Relaxed structures: BaIr2Sn2

In BaIr2Sn2, one Ir atom in 12 (4-fold site) was replaced by Ni, Rh or Pt. All runs used one cell of 30 atoms, in which the atoms and the lattice relaxed.

BaIr2Sn2 (Cmme), relaxed in SG4 (VASP):
{"group": "Cmme", "cell": {"a": 6.417, "b": 6.422, "c": 10.983}, "sites": [["Ba", "4g", 0, 0.25, 0.2462], ["Ir", "4a", 0.25, 0, 0], ["Ir", "4g", 0, 0.25, 0.6291], ["Sn", "4b", 0.25, 0, 0.5], ["Sn", "4g", 0, 0.25, 0.8737]]}

Ni substituting for Ir (4-fold site) in BaIr2Sn2 (Cmme), 1 in 12, relaxed in r2SCAN (our DFT code):
{"group": "C222", "cell": {"a": 6.513, "b": 19.693, "c": 10.872}, "sites": [["Ba", "4k", 0.25, 0.25, 0.2453], ["Ba", "8l", 0.2446, 0.4163, 0.7555], ["Ir", "2b", 0, 0.5, 0], ["Ir", "4g", 0, 0.169, 0], ["Ir", "4g", 0, 0.3349, 0], ["Ir", "4k", 0.25, 0.25, 0.626], ["Ir", "8l", 0.2488, 0.0829, 0.3715], ["Ni", "2a", 0, 0, 0], ["Sn", "2c", 0, 0.5, 0.5], ["Sn", "2d", 0, 0, 0.5], ["Sn", "4h", 0, 0.1662, 0.5], ["Sn", "4h", 0, 0.3341, 0.5], ["Sn", "4k", 0.25, 0.25, 0.8752], ["Sn", "8l", 0.2413, 0.0816, 0.12]]}

Ni substituting for Ir (4-fold site) in BaIr2Sn2 (Cmme), 1 in 12, relaxed in PBEsol (our DFT code):
{"group": "C222", "cell": {"a": 6.455, "b": 19.443, "c": 10.844}, "sites": [["Ba", "4k", 0.25, 0.25, 0.2453], ["Ba", "8l", 0.244, 0.4162, 0.7554], ["Ir", "2b", 0, 0.5, 0], ["Ir", "4g", 0, 0.1689, 0], ["Ir", "4g", 0, 0.3349, 0], ["Ir", "4k", 0.25, 0.25, 0.627], ["Ir", "8l", 0.2489, 0.0829, 0.3703], ["Ni", "2a", 0, 0, 0], ["Sn", "2c", 0, 0.5, 0.5], ["Sn", "2d", 0, 0, 0.5], ["Sn", "4h", 0, 0.1662, 0.5], ["Sn", "4h", 0, 0.3341, 0.5], ["Sn", "4k", 0.25, 0.25, 0.8735], ["Sn", "8l", 0.2408, 0.0815, 0.1217]]}

Ni substituting for Ir (4-fold site) in BaIr2Sn2 (Cmme), 1 in 12, relaxed in SG4 (VASP):
{"group": "C222", "cell": {"a": 6.443, "b": 19.371, "c": 10.868}, "sites": [["Ba", "4k", 0.25, 0.25, 0.2461], ["Ba", "8l", 0.2443, 0.4163, 0.7553], ["Ir", "2b", 0, 0.5, 0], ["Ir", "4g", 0, 0.1692, 0], ["Ir", "4g", 0, 0.3343, 0], ["Ir", "4k", 0.25, 0.25, 0.627], ["Ir", "8l", 0.249, 0.0828, 0.3696], ["Ni", "2a", 0, 0, 0], ["Sn", "2c", 0, 0.5, 0.5], ["Sn", "2d", 0, 0, 0.5], ["Sn", "4h", 0, 0.166, 0.5], ["Sn", "4h", 0, 0.3342, 0.5], ["Sn", "4k", 0.25, 0.25, 0.8723], ["Sn", "8l", 0.2414, 0.0818, 0.1219]]}

Ni substituting for Ir (4-fold site) in BaIr2Sn2 (Cmme), 1 in 12, relaxed in HSE06 (our DFT code):
{"group": "C222", "cell": {"a": 6.463, "b": 19.958, "c": 10.705}, "sites": [["Ba", "4k", 0.25, 0.25, 0.2476], ["Ba", "8l", 0.242, 0.4171, 0.7583], ["Ir", "2b", 0, 0.5, 0], ["Ir", "4g", 0, 0.174, 0], ["Ir", "4g", 0, 0.3322, 0], ["Ir", "4k", 0.25, 0.25, 0.6207], ["Ir", "8l", 0.2474, 0.0818, 0.3686], ["Ni", "2a", 0, 0, 0], ["Sn", "2c", 0, 0.5, 0.5], ["Sn", "2d", 0, 0, 0.5], ["Sn", "4h", 0, 0.1644, 0.5], ["Sn", "4h", 0, 0.3361, 0.5], ["Sn", "4k", 0.25, 0.25, 0.8696], ["Sn", "8l", 0.2375, 0.0837, 0.1143]]}

Rh substituting for Ir (4-fold site) in BaIr2Sn2 (Cmme), 1 in 12, relaxed in r2SCAN (our DFT code):
{"group": "C222", "cell": {"a": 6.521, "b": 19.521, "c": 10.975}, "sites": [["Ba", "4k", 0.25, 0.25, 0.2467], ["Ba", "8l", 0.2496, 0.4166, 0.754], ["Ir", "2b", 0, 0.5, 0], ["Ir", "4g", 0, 0.1672, 0], ["Ir", "4g", 0, 0.3331, 0], ["Ir", "4k", 0.25, 0.25, 0.6269], ["Ir", "8l", 0.2498, 0.0832, 0.3721], ["Rh", "2a", 0, 0, 0], ["Sn", "2c", 0, 0.5, 0.5], ["Sn", "2d", 0, 0, 0.5], ["Sn", "4h", 0, 0.1665, 0.5], ["Sn", "4h", 0, 0.3336, 0.5], ["Sn", "4k", 0.25, 0.25, 0.8749], ["Sn", "8l", 0.2496, 0.0834, 0.1234]]}

Rh substituting for Ir (4-fold site) in BaIr2Sn2 (Cmme), 1 in 12, relaxed in PBEsol (our DFT code):
{"group": "C222", "cell": {"a": 6.454, "b": 19.333, "c": 10.929}, "sites": [["Ba", "4k", 0.25, 0.25, 0.2465], ["Ba", "8l", 0.2492, 0.4166, 0.7543], ["Ir", "2b", 0, 0.5, 0], ["Ir", "4g", 0, 0.1674, 0], ["Ir", "4g", 0, 0.333, 0], ["Ir", "4k", 0.25, 0.25, 0.6278], ["Ir", "8l", 0.2497, 0.0832, 0.371], ["Rh", "2a", 0, 0, 0], ["Sn", "2c", 0, 0.5, 0.5], ["Sn", "2d", 0, 0, 0.5], ["Sn", "4h", 0, 0.1664, 0.5], ["Sn", "4h", 0, 0.3337, 0.5], ["Sn", "4k", 0.25, 0.25, 0.8732], ["Sn", "8l", 0.2491, 0.0834, 0.1247]]}

Rh substituting for Ir (4-fold site) in BaIr2Sn2 (Cmme), 1 in 12, relaxed in SG4 (VASP):
{"group": "C222", "cell": {"a": 6.439, "b": 19.29, "c": 10.94}, "sites": [["Ba", "4k", 0.25, 0.25, 0.2468], ["Ba", "8l", 0.2493, 0.4166, 0.7541], ["Ir", "2b", 0, 0.5, 0], ["Ir", "4g", 0, 0.1675, 0], ["Ir", "4g", 0, 0.3329, 0], ["Ir", "4k", 0.25, 0.25, 0.628], ["Ir", "8l", 0.2498, 0.0831, 0.3705], ["Rh", "2a", 0, 0, 0], ["Sn", "2c", 0, 0.5, 0.5], ["Sn", "2d", 0, 0, 0.5], ["Sn", "4h", 0, 0.1664, 0.5], ["Sn", "4h", 0, 0.3337, 0.5], ["Sn", "4k", 0.25, 0.25, 0.8727], ["Sn", "8l", 0.2492, 0.0834, 0.1249]]}

Rh substituting for Ir (4-fold site) in BaIr2Sn2 (Cmme), 1 in 12, relaxed in HSE06 (our DFT code):
{"group": "C222", "cell": {"a": 6.494, "b": 19.441, "c": 10.94}, "sites": [["Ba", "4k", 0.25, 0.25, 0.2477], ["Ba", "8l", 0.2496, 0.4167, 0.7536], ["Ir", "2b", 0, 0.5, 0], ["Ir", "4g", 0, 0.1675, 0], ["Ir", "4g", 0, 0.3328, 0], ["Ir", "4k", 0.25, 0.25, 0.6269], ["Ir", "8l", 0.2497, 0.0831, 0.3713], ["Rh", "2a", 0, 0, 0], ["Sn", "2c", 0, 0.5, 0.5], ["Sn", "2d", 0, 0, 0.5], ["Sn", "4h", 0, 0.1663, 0.5], ["Sn", "4h", 0, 0.3338, 0.5], ["Sn", "4k", 0.25, 0.25, 0.8743], ["Sn", "8l", 0.2498, 0.0836, 0.1231]]}

Pt substituting for Ir (4-fold site) in BaIr2Sn2 (Cmme), 1 in 12, relaxed in r2SCAN (our DFT code):
{"group": "C222", "cell": {"a": 6.56, "b": 19.396, "c": 11.011}, "sites": [["Ba", "4k", 0.25, 0.25, 0.2477], ["Ba", "8l", 0.2491, 0.0834, 0.7532], ["Ir", "2b", 0, 0.5, 0], ["Ir", "4g", 0, 0.1672, 0], ["Ir", "4g", 0, 0.3326, 0], ["Ir", "4k", 0.25, 0.25, 0.6265], ["Ir", "8l", 0.25, 0.4168, 0.3724], ["Pt", "2a", 0, 0, 0], ["Sn", "2c", 0, 0.5, 0.5], ["Sn", "2d", 0, 0, 0.5], ["Sn", "4h", 0, 0.1664, 0.5], ["Sn", "4h", 0, 0.3337, 0.5], ["Sn", "4k", 0.25, 0.25, 0.874], ["Sn", "8l", 0.2466, 0.416, 0.1249]]}

Pt substituting for Ir (4-fold site) in BaIr2Sn2 (Cmme), 1 in 12, relaxed in PBEsol (our DFT code):
{"group": "C222", "cell": {"a": 6.487, "b": 19.214, "c": 10.97}, "sites": [["Ba", "4k", 0.25, 0.25, 0.2479], ["Ba", "8l", 0.2493, 0.0833, 0.7534], ["Ir", "2b", 0, 0.5, 0], ["Ir", "4g", 0, 0.1675, 0], ["Ir", "4g", 0, 0.3324, 0], ["Ir", "4k", 0.25, 0.25, 0.6274], ["Ir", "8l", 0.25, 0.0832, 0.3712], ["Pt", "2a", 0, 0, 0], ["Sn", "2c", 0, 0.5, 0.5], ["Sn", "2d", 0, 0, 0.5], ["Sn", "4h", 0, 0.1664, 0.5], ["Sn", "4h", 0, 0.3337, 0.5], ["Sn", "4k", 0.25, 0.25, 0.8721], ["Sn", "8l", 0.247, 0.4159, 0.1262]]}

Pt substituting for Ir (4-fold site) in BaIr2Sn2 (Cmme), 1 in 12, relaxed in SG4 (VASP):
{"group": "C222", "cell": {"a": 6.465, "b": 19.183, "c": 10.989}, "sites": [["Ba", "4k", 0.25, 0.25, 0.2481], ["Ba", "8l", 0.2494, 0.0833, 0.7532], ["Ir", "2b", 0, 0.5, 0], ["Ir", "4g", 0, 0.1674, 0], ["Ir", "4g", 0, 0.3324, 0], ["Ir", "4k", 0.25, 0.25, 0.6279], ["Ir", "8l", 0.25, 0.0832, 0.3708], ["Pt", "2a", 0, 0, 0], ["Sn", "2c", 0, 0.5, 0.5], ["Sn", "2d", 0, 0, 0.5], ["Sn", "4h", 0, 0.1664, 0.5], ["Sn", "4h", 0, 0.3337, 0.5], ["Sn", "4k", 0.25, 0.25, 0.872], ["Sn", "8l", 0.2469, 0.4159, 0.1265]]}

Pt substituting for Ir (4-fold site) in BaIr2Sn2 (Cmme), 1 in 12, relaxed in HSE06 (our DFT code):
{"group": "C222", "cell": {"a": 6.535, "b": 19.3, "c": 10.992}, "sites": [["Ba", "4k", 0.25, 0.25, 0.2479], ["Ba", "8l", 0.2489, 0.0835, 0.7524], ["Ir", "2b", 0, 0.5, 0], ["Ir", "4g", 0, 0.1668, 0], ["Ir", "4g", 0, 0.3328, 0], ["Ir", "4k", 0.25, 0.25, 0.6272], ["Ir", "8l", 0.2499, 0.4167, 0.3722], ["Pt", "2a", 0, 0, 0], ["Sn", "2c", 0, 0.5, 0.5], ["Sn", "2d", 0, 0, 0.5], ["Sn", "4h", 0, 0.1665, 0.5], ["Sn", "4h", 0, 0.3336, 0.5], ["Sn", "4k", 0.25, 0.25, 0.8745], ["Sn", "8l", 0.246, 0.4161, 0.1252]]}
